Relaxed structures from a DFT study of interstitial Cu in ZrO2 (P21/c)

They can include metastable forms and reference structures, such as a clean host or a free molecule. Learned potentials proposed many of the starting structures, and made any amorphous part.

A periodic cell (CuO48Zr24, net moment 1 μB), relaxed in DD-RSH-CAM:
73
Lattice="6.0144 -5.2253 -5.2696 6.0144 5.2253 -5.2696 3.4302 0 10.5104" pbc="T T T"
O 8.501 0.89 -7.126
Zr 10.236 -0.209 -6.819
Zr 7.366 -2.859 -6.444
Zr 7.34 2.406 -6.407
O 9.059 -1.731 -6.075
O 10.901 1.249 -5.373
O 11.426 -1.274 -5.189
O 6.193 3.97 -5.163
O 6.253 -1.257 -5.134
O 8.274 -3.664 -4.624
O 8.093 1.752 -4.513
Zr 9.951 -2.417 -4.269
Zr 9.813 2.845 -4.17
Zr 12.074 0.229 -3.758
Zr 6.891 0.325 -3.791
O 8.676 -0.855 -3.507
Cu 7.41 -2.339 -3.443
O 10.512 1.342 -2.775
O 5.359 1.373 -2.815
O 5.187 -3.951 -2.731
O 10.954 -1.349 -2.552
O 5.731 -1.286 -2.506
O 5.777 3.88 -2.535
O 2.548 0.93 -1.944
O 7.695 0.909 -1.911
O 12.848 0.915 -1.895
O 7.637 -4.416 -1.813
Zr 4.204 -0.223 -1.552
Zr 9.401 -0.223 -1.565
Zr 14.543 -0.219 -1.572
Zr 6.515 2.397 -1.16
Zr 6.432 -2.853 -1.093
O 3.022 -1.697 -0.793
O 8.177 -1.706 -0.833
O 8.213 3.484 -0.811
O 4.969 1.279 -0.188
O 10.078 1.257 -0.172
O 5.34 -1.27 0.124
O 10.505 -1.276 0.081
O 7.258 1.698 0.741
O 12.4 1.686 0.734
O 7.253 -3.524 0.759
Zr 8.954 -2.4 1.045
Zr 8.947 2.829 1.071
Zr 6.078 0.204 1.495
Zr 11.196 0.217 1.49
Zr 0.873 0.23 1.562
O 7.763 -0.919 1.817
O 12.87 -0.929 1.818
O 7.756 4.313 1.822
O 2.598 -0.925 1.854
O 9.656 -3.893 2.439
O 4.519 1.335 2.446
O 9.635 1.338 2.45
O 10.077 -1.357 2.72
O 4.943 -1.349 2.74
O 10.081 3.885 2.725
O 6.837 0.898 3.369
Zr 3.366 -0.236 3.705
Zr 8.526 -0.232 3.697
Zr 5.627 -2.838 4.136
Zr 5.631 2.38 4.111
O 7.308 3.534 4.441
O 7.339 -1.711 4.46
O 9.247 -3.934 5.084
O 4.065 1.27 5.077
O 9.214 1.281 5.077
O 4.501 -1.283 5.361
O 6.394 1.694 5.971
Zr 8.086 -2.415 6.342
Zr 8.071 2.863 6.318
Zr 5.198 0.213 6.725
O 6.87 -0.928 7.08

A periodic cell (CuO48Zr24, charge -1), relaxed in DD-RSH-CAM:
73
Lattice="6.0144 -5.2253 -5.2696 6.0144 5.2253 -5.2696 3.4302 0 10.5104" pbc="T T T"
O 8.474 0.88 -7.11
Zr 10.234 -0.208 -6.799
Zr 7.362 -2.858 -6.446
Zr 7.326 2.404 -6.392
O 9.05 -1.731 -6.067
O 10.896 1.257 -5.368
O 11.432 -1.274 -5.189
O 6.266 -1.224 -5.16
O 6.18 3.981 -5.164
O 8.358 -3.736 -4.701
O 8.082 1.745 -4.501
Zr 9.952 -2.431 -4.28
Zr 9.811 2.842 -4.158
Zr 4.729 -2.42 -4.127
Zr 12.079 0.246 -3.775
Zr 6.88 0.312 -3.775
Zr 6.893 -4.928 -3.672
Cu 7.444 -2.385 -3.501
O 8.67 -0.875 -3.509
O 10.513 1.336 -2.772
O 5.369 1.405 -2.82
O 5.093 -3.976 -2.697
O 10.957 -1.353 -2.552
O 5.664 -1.202 -2.464
O 5.768 3.889 -2.526
O 2.548 0.967 -1.992
O 7.701 0.903 -1.909
O 12.855 0.923 -1.907
O 7.62 -4.473 -1.753
Zr 9.412 -0.226 -1.57
Zr 14.55 -0.216 -1.575
Zr 4.161 -0.208 -1.521
Zr 6.435 -2.832 -1.172
Zr 6.519 2.401 -1.174
O 2.998 -1.694 -0.773
O 8.179 -1.697 -0.839
O 8.227 3.457 -0.812
O 4.996 1.285 -0.195
O 10.088 1.254 -0.168
O 5.321 -1.265 0.142
O 10.506 -1.275 0.075
O 7.25 -3.514 0.746
O 7.263 1.695 0.745
O 12.42 1.669 0.739
Zr 8.947 -2.406 1.035
Zr 8.947 2.825 1.074
Zr 6.079 0.198 1.491
Zr 11.204 0.222 1.495
O 7.76 -0.924 1.818
O 12.855 -0.943 1.827
O 7.758 4.317 1.808
O 2.609 -0.924 1.869
O 9.648 -3.899 2.429
O 4.521 1.327 2.442
O 9.627 1.338 2.451
O 10.072 -1.364 2.712
O 10.076 3.882 2.729
O 4.959 -1.359 2.752
O 6.838 0.897 3.367
Zr 3.365 -0.25 3.706
Zr 8.529 -0.237 3.702
Zr 5.635 2.38 4.106
Zr 5.653 -2.839 4.158
O 7.3 3.547 4.434
O 7.352 -1.708 4.472
O 9.246 -3.929 5.064
O 4.069 1.27 5.068
O 9.202 1.289 5.079
O 4.5 -1.287 5.364
O 6.405 1.695 5.952
Zr 8.08 2.88 6.322
Zr 5.214 0.213 6.711
O 6.848 -0.936 7.089
